Relaxed structures: ScGaAl2N4

Hydrostatic pressure was applied to ScGaAl2N4. The atoms and the lattice relaxed at each pressure.

ScGaAl2N4 (P3m1), relaxed in r2SCAN (VASP):
{"group": "P3m1", "cell": {"a": 3.217, "c": 10.401}, "sites": [["Al", "1a", 0, 0, 0.7468], ["Al", "1c", "2/3", "1/3", 0.5127], ["Ga", "1c", "2/3", "1/3", 0.9892], ["N", "1a", 0, 0, 0.4588], ["N", "1a", 0, 0, 0.9296], ["N", "1c", "2/3", "1/3", 0.1767], ["N", "1c", "2/3", "1/3", 0.6949], ["Sc", "1a", 0, 0, 0.2512]]}

ScGaAl2N4 (P3m1), relaxed in WC (GPAW):
{"group": "P3m1", "cell": {"a": 3.23, "c": 10.387}, "sites": [["Al", "1a", 0, 0, 0.7455], ["Al", "1c", "2/3", "1/3", 0.5109], ["Ga", "1c", "2/3", "1/3", 0.9903], ["N", "1a", 0, 0, 0.4573], ["N", "1a", 0, 0, 0.9291], ["N", "1c", "2/3", "1/3", 0.1809], ["N", "1c", "2/3", "1/3", 0.6941], ["Sc", "1a", 0, 0, 0.2518]]}

ScGaAl2N4 (P3m1), at 1.5 GPa, relaxed in r2SCAN (VASP):
{"group": "P3m1", "cell": {"a": 3.208, "c": 10.372}, "sites": [["Al", "1a", 0, 0, 0.7467], ["Al", "1c", "2/3", "1/3", 0.5127], ["Ga", "1c", "2/3", "1/3", 0.9891], ["N", "1a", 0, 0, 0.4589], ["N", "1a", 0, 0, 0.9296], ["N", "1c", "2/3", "1/3", 0.1767], ["N", "1c", "2/3", "1/3", 0.695], ["Sc", "1a", 0, 0, 0.2513]]}

ScGaAl2N4 (P3m1), at 1.5 GPa, relaxed in PBEsol (VASP):
{"group": "P3m1", "cell": {"a": 3.207, "c": 10.337}, "sites": [["Al", "1a", 0, 0, 0.7466], ["Al", "1c", "2/3", "1/3", 0.5115], ["Ga", "1c", "2/3", "1/3", 0.9898], ["N", "1a", 0, 0, 0.4577], ["N", "1a", 0, 0, 0.9308], ["N", "1c", "2/3", "1/3", 0.1777], ["N", "1c", "2/3", "1/3", 0.6949], ["Sc", "1a", 0, 0, 0.2511]]}

ScGaAl2N4 (P3m1), at 1.5 GPa, relaxed in WC (GPAW):
{"group": "P3m1", "cell": {"a": 3.221, "c": 10.356}, "sites": [["Al", "1a", 0, 0, 0.7454], ["Al", "1c", "2/3", "1/3", 0.5108], ["Ga", "1c", "2/3", "1/3", 0.9903], ["N", "1a", 0, 0, 0.4574], ["N", "1a", 0, 0, 0.9291], ["N", "1c", "2/3", "1/3", 0.181], ["N", "1c", "2/3", "1/3", 0.6942], ["Sc", "1a", 0, 0, 0.2519]]}

ScGaAl2N4 (P3m1), at 3 GPa, relaxed in r2SCAN (VASP):
{"group": "P3m1", "cell": {"a": 3.2, "c": 10.344}, "sites": [["Al", "1a", 0, 0, 0.7466], ["Al", "1c", "2/3", "1/3", 0.5127], ["Ga", "1c", "2/3", "1/3", 0.9891], ["N", "1a", 0, 0, 0.4589], ["N", "1a", 0, 0, 0.9296], ["N", "1c", "2/3", "1/3", 0.1767], ["N", "1c", "2/3", "1/3", 0.695], ["Sc", "1a", 0, 0, 0.2514]]}

ScGaAl2N4 (P3m1), at 3 GPa, relaxed in PBEsol (VASP):
{"group": "P3m1", "cell": {"a": 3.199, "c": 10.308}, "sites": [["Al", "1a", 0, 0, 0.7465], ["Al", "1c", "2/3", "1/3", 0.5114], ["Ga", "1c", "2/3", "1/3", 0.9897], ["N", "1a", 0, 0, 0.4578], ["N", "1a", 0, 0, 0.9308], ["N", "1c", "2/3", "1/3", 0.1776], ["N", "1c", "2/3", "1/3", 0.6949], ["Sc", "1a", 0, 0, 0.2512]]}

ScGaAl2N4 (P3m1), at 3 GPa, relaxed in WC (GPAW):
{"group": "P3m1", "cell": {"a": 3.213, "c": 10.326}, "sites": [["Al", "1a", 0, 0, 0.7452], ["Al", "1c", "2/3", "1/3", 0.5107], ["Ga", "1c", "2/3", "1/3", 0.9902], ["N", "1a", 0, 0, 0.4575], ["N", "1a", 0, 0, 0.929], ["N", "1c", "2/3", "1/3", 0.181], ["N", "1c", "2/3", "1/3", 0.6942], ["Sc", "1a", 0, 0, 0.2521]]}

ScGaAl2N4 (P3m1), at 6 GPa, relaxed in r2SCAN (VASP):
{"group": "P3m1", "cell": {"a": 3.185, "c": 10.291}, "sites": [["Al", "1a", 0, 0, 0.7465], ["Al", "1c", "2/3", "1/3", 0.5126], ["Ga", "1c", "2/3", "1/3", 0.9889], ["N", "1a", 0, 0, 0.4591], ["N", "1a", 0, 0, 0.9295], ["N", "1c", "2/3", "1/3", 0.1766], ["N", "1c", "2/3", "1/3", 0.6951], ["Sc", "1a", 0, 0, 0.2517]]}

ScGaAl2N4 (P3m1), at 6 GPa, relaxed in PBEsol (VASP):
{"group": "P3m1", "cell": {"a": 3.183, "c": 10.252}, "sites": [["Al", "1a", 0, 0, 0.7464], ["Al", "1c", "2/3", "1/3", 0.5114], ["Ga", "1c", "2/3", "1/3", 0.9895], ["N", "1a", 0, 0, 0.4579], ["N", "1a", 0, 0, 0.9307], ["N", "1c", "2/3", "1/3", 0.1776], ["N", "1c", "2/3", "1/3", 0.695], ["Sc", "1a", 0, 0, 0.2515]]}

ScGaAl2N4 (P3m1), at 6 GPa, relaxed in WC (GPAW):
{"group": "P3m1", "cell": {"a": 3.198, "c": 10.27}, "sites": [["Al", "1a", 0, 0, 0.745], ["Al", "1c", "2/3", "1/3", 0.5106], ["Ga", "1c", "2/3", "1/3", 0.9901], ["N", "1a", 0, 0, 0.4577], ["N", "1a", 0, 0, 0.929], ["N", "1c", "2/3", "1/3", 0.1811], ["N", "1c", "2/3", "1/3", 0.6942], ["Sc", "1a", 0, 0, 0.2523]]}
